Relaxed structures: BiSbSe3

Biaxial strain was applied to a sheet of BiSbSe3 in its plane. Positive strain is tensile. Only the atoms relaxed in the strained cells.

A sheet of BiSbSe3, -2% biaxial strain in its plane, relaxed in PBEsol (GPAW):
5
Lattice="3.9678 0 0 -1.9839 3.4362 0 0 0 19.9447" pbc="T T F"
Se 0 2.291 6.439
Bi 1.984 1.145 8.082
Se 0 0 10.072
Sb 0 2.291 11.944
Se 1.984 1.145 13.5

A sheet of BiSbSe3, -1% biaxial strain in its plane, relaxed in PBEsol (GPAW):
5
Lattice="4.0083 0 0 -2.0042 3.4713 0 0 0 19.9447" pbc="T T F"
Se 0 2.314 6.476
Bi 2.004 1.157 8.099
Se 0 0 10.071
Sb 0 2.314 11.927
Se 2.004 1.157 13.465

A sheet of BiSbSe3, +1% biaxial strain in its plane, relaxed in PBEsol (GPAW):
5
Lattice="4.0893 0 0 -2.0446 3.5414 0 0 0 19.9447" pbc="T T F"
Se 0 2.361 6.549
Bi 2.045 1.18 8.133
Se 0 0 10.069
Sb 0 2.361 11.893
Se 2.045 1.18 13.394

A sheet of BiSbSe3, +2% biaxial strain in its plane, relaxed in PBEsol (GPAW):
5
Lattice="4.1298 0 0 -2.0649 3.5765 0 0 0 19.9447" pbc="T T F"
Se 0 2.384 6.586
Bi 2.065 1.192 8.15
Se 0 0 10.068
Sb 0 2.384 11.876
Se 2.065 1.192 13.358
